RuWO5 (C2/c)

RuWO5 was built from NbWO5 (C2/c) by replacing Nb by V, then replacing V by Ru.

How was it computed?
The geometry is from PBEsol (our DFT code, 420 eV cutoff) under symmetry constraints. Single-point runs followed with r2SCAN (VASP).

Computing times, on virtual CPUs of a shared AMD EPYC server
Method | k-points | One run
PBEsol (our DFT code) | 7×7×5 | 1.9 min on 1 CPU
r2SCAN (VASP) | 7×7×5 | not given
HSE06 (VASP) | 6×6×6 | not given
PBEsol+DMFT (w2dynamics) | 6×6×6 | not given
One run is the wall time to compute the 14-atom cell from scratch, at fixed geometry with those k-points, plus any analysis of its bands, orbitals and charges, which differs between methods. HSE06 (VASP) takes its exact exchange from every second k-point along each axis. DMFT's k-points and times are for primitive cells, which can have fewer atoms, and one run covers its bands and all the iterations of its loop.

PBEsol often misses the gap of magnetic compounds like this one. The density of states is a broadened average over interpolated bands, and can be 20% or more from the value at the Fermi level itself. The spins were started parallel, and another order may lie lower.

Where are the atoms?
{"space_group": "C2/c (No. 15)", "abc_angstrom": [7.03, 8.618, 7.366], "angles": [90, 111.2, 90], "sites": [["O", "4e", 0, 0.0557, 0.25], ["O", "8f", 0.0413, 0.2132, 0.5783], ["O", "8f", 0.2936, 0.0293, 0.0906], ["Ru", "4e", 0, 0.6474, 0.25], ["W", "4a", 0, 0, 0]]}

What does the calculation predict?
Property | PBEsol | r2SCAN
Formation energy (eV/atom) | −1.360 | n/a
Spin moment per atom (μB) | 0.05 | 0.06
Volume per atom (Å³) | 14.86 | n/a
Density of states within 0.4 eV of E_F (states/eV per atom) | 0.60 | 0.45
Highest phonon at Γ (cm⁻¹) | 888 | n/a

It has no band gap in PBEsol, and the states at the Fermi level are mainly Ru d and O p. The hybrid HISS in our DFT code has no result, as its electronic state failed the program's own checks. The hybrid HSE06 in our DFT code has no result, as its electronic state failed the program's own checks. Dynamical mean-field theory (PBEsol+DMFT in w2dynamics; U = 4.8 eV and J = 0.62 eV on Ru d; a static U of 8 eV on O p) describes the paramagnet at 600 K. Such results depend on U and J, and some true Mott insulators stay metals. The paramagnet is a Fermi liquid. It has a mass enhancement of 1.1 and no large unscreened d moment.

What is known of its stability?
At 0 K, PBEsol finds it unstable, with imaginary vibration at the zone centre (down to 153i cm⁻¹).